Crystal record: InLi3O2 (R-3m)

InLi3O2 was derived from InCu3O2 (R-3m; itself made from Cu2O by substitution) by replacing Cu by Li.

VASP relaxed the cell in PBE, with PBE PAW potentials (Li_sv, O, In_d), a 520 eV cutoff, Gaussian smearing of 0.1 eV. A copy was also relaxed with the machine-learned potential SevenNet-0.

Computing times, on virtual CPUs of a shared server
Method | k-points | One run
PBE (VASP) | 8×8×8 | 1.7 min on 1 CPU
SevenNet-0 | n/a | under 1 s on 1 CPU
One run is the wall time to compute the 6-atom cell from scratch, at fixed geometry with those k-points, plus any analysis of its bands, orbitals and charges, which differs between methods.

A machine-learned potential finds that this structure, once disturbed, distorts and gains at least 251 meV per atom.

Property | Method and value
Band gap (eV) | PBE gives 0.87
Formation energy (eV/atom) | PBE gives −1.218, SevenNet-0 gives −1.249
Volume per atom (Å³) | PBE gives 15.72, SevenNet-0 gives 15.38
Bulk modulus (GPa) | SevenNet-0 gives 47
Harmonic-mean electron mass (m_e) | PBE gives 0.645
Harmonic-mean hole mass (m_e) | PBE gives 1.46

In PBE the gap is indirect; the valence edge is mainly O p and In s; the conduction edge is mainly O p and In p.

At 0 K, SevenNet-0 finds it unstable, with imaginary vibration in a supercell of 48 atoms (down to 117i cm⁻¹).

Trigonal, R-3m (No. 166, hexagonal axes), with a = 6.108 Å, c = 8.758 Å
O 6c (0, 0, 0.281)
Li 9e (0, 1/2, 0)
In 3a (0, 0, 0)